Cubic Mg2Sc6NO from first principles

This crystal was built from Mg2Sc6CO (Fm-3m) by replacing C by N.

Method
PBEsol: plane-wave DFT (our DFT code), gave the structure
HSE06: hybrid DFT (our DFT code), relaxed for itself
SevenNet-0: machine-learned potential, relaxed for itself
r2SCAN: meta-GGA DFT (our DFT code), relaxed for itself

Computing times, on virtual CPUs of a shared AMD EPYC server
Method | k-points | One run
PBEsol (our DFT code) | 6×6×6 | 19 s on 1 CPU
r2SCAN (our DFT code) | 6×6×6 | 23 s on 1 CPU
MS0 (VASP) | 6×6×6 | not given
HSE06 (our DFT code) | 6×6×6 | 41 s on 6 CPUs
SevenNet-0 | n/a | under 1 s on 1 CPU
One run is the wall time to compute the 10-atom cell from scratch, at fixed geometry with those k-points, plus any analysis of its bands, orbitals and charges, which differs between methods.

HSE06 tends to make a metal's bands too wide and its moments too large, so a GGA is often nearer to measurement. The density of states is a broadened average over interpolated bands, and can be 20% or more from the value at the Fermi level itself. A review of the runs doubts the density of states, as the average over energy may be far from the value at the Fermi level itself, and can even change the other way.

Structure
data_Mg2Sc6NO
_symmetry_space_group_name_H-M 'Fm-3m'
_symmetry_Int_Tables_number 225
_cell_length_a 8.921
_cell_length_b 8.921
_cell_length_c 8.921
_cell_angle_alpha 90
_cell_angle_beta 90
_cell_angle_gamma 90
loop_
_atom_site_label
_atom_site_fract_x
_atom_site_fract_y
_atom_site_fract_z
N1 0 0 0
O1 0 0 0.5
Mg1 0.25 0.25 0.25
Sc1 0 0 0.2477

Stability
At 0 K, PBEsol finds no imaginary vibration in a supercell of 80 atoms.

Properties
Property | PBEsol | HSE06 | SevenNet-0 | r2SCAN
Formation energy (eV/atom) | −1.094 | −1.091 | −1.152 | −1.151
Volume per atom (Å³) | 17.75 | 18.14 | 18.11 | 18.19
Bulk modulus (GPa) | 93 | 94 | 98 | n/a
Density of states at E_F (states/eV per atom) | 0.80 | 0.30 | n/a | 0.44
Shear modulus (GPa) | 66 | 73 | 42 | n/a
Debye temperature from elasticity (K) | 567 | 599 | 462 | n/a
Highest phonon at Γ (cm⁻¹) | 441 | 441 | 465 | n/a

It has no band gap in PBEsol, and the states at the Fermi level are mainly Sc d. It has none in HSE06 either.